Crystal record: Zr4RhCo (I422)

The starting structure is a calculated one from the Alexandria database (agm005800418).

Method
r2SCAN: meta-GGA DFT (VASP), gave the structure
PBEsol: plane-wave DFT (VASP), relaxed for itself
PET-OMat-S: machine-learned potential, relaxed for itself
N12: plane-wave DFT (VASP), relaxed for itself

Computing times, on virtual CPUs of a shared Intel Xeon server
Method | k-points | One run
r2SCAN (VASP) | 9×9×9 | not given
r2SCAN (GPAW) | 9×9×9 | 3.9 min on 8 CPUs
PBEsol (VASP) | 9×9×9 | not given
N12 (VASP) | 9×9×9 | not given
PET-OMat-S | n/a | under 1 s on 1 CPU
PBEsol+DMFT (w2dynamics) | 10×10×10 | not given
One run is the wall time to compute the 6-atom cell from scratch, at fixed geometry with those k-points, plus any analysis of its bands, orbitals and charges, which differs between methods. DMFT's k-points and times are for primitive cells, which can have fewer atoms, and one run covers its bands and all the iterations of its loop.

The properties listed below are for a state with no moment on Co. N12 is a nonseparable gradient functional of the Minnesota family, fitted to molecules and solids. The density of states is a broadened average over interpolated bands, and can be 20% or more from the value at the Fermi level itself.

Structure
Tetragonal, I422 (No. 97), with a = 6.408 Å, c = 5.605 Å
Co 2a (0, 0, 0)
Zr 8j (0.329, 0.171, 1/4)
Rh 2b (0, 0, 1/2)

Stability
At 0 K, PET-OMat-S finds no imaginary vibration in a supercell of 48 atoms.

Properties
Method | Formation energy (eV/atom) | Volume per atom (Å³) | Bulk modulus (GPa) | Density of states at E_F (states/eV per atom)
r2SCAN | −0.384 | 19.18 | n/a | 1.18
PBEsol | −0.418 | 18.44 | n/a | 1.34
PET-OMat-S | −0.406 | 19.28 | 112 | n/a
N12 | −0.427 | 18.63 | n/a | 1.39

It has no band gap in r2SCAN, and the states at the Fermi level are mainly Zr d and Co d. Dynamical mean-field theory (PBEsol+DMFT in w2dynamics; U = 7.3 eV and J = 0.88 eV on Co d; U = 4.5 eV and J = 0.67 eV on Rh d) describes the paramagnet at 600 K. Such results depend on U and J. The paramagnet is a Fermi liquid. It has a mass enhancement of 1.1 and no large unscreened d moment.